Relaxed structures: Mn3RuGe4

In Mn3RuGe4 at 4 GPa, every Ge atom was replaced by Si or Sn. Each began in the structure of Mn3RuGe4, and the atoms and the lattice relaxed at 4 GPa within its symmetry.

Mn3RuSi4 (R3), at 4 GPa, spin-polarized, relaxed in PBE (GPAW):
{"group": "R3", "cell": {"a": 6.447, "c": 7.896}, "sites": [["Mn", "9b", 0.0156, 0.2555, 0.6204], ["Ru", "3a", 0, 0, 0.1349], ["Si", "3a", 0, 0, 0.8377], ["Si", "9b", 0.1034, 0.7025, 0.0554]]}

Mn3RuSn4 (R3), at 4 GPa, spin-polarized, relaxed in PBE (GPAW):
{"group": "R3", "cell": {"a": 7.246, "c": 8.926}, "sites": [["Mn", "9b", 0.0223, 0.2505, 0.6199], ["Ru", "3a", 0, 0, 0.1402], ["Sn", "3a", 0, 0, 0.8451], ["Sn", "9b", 0.1088, 0.7116, 0.0516]]}
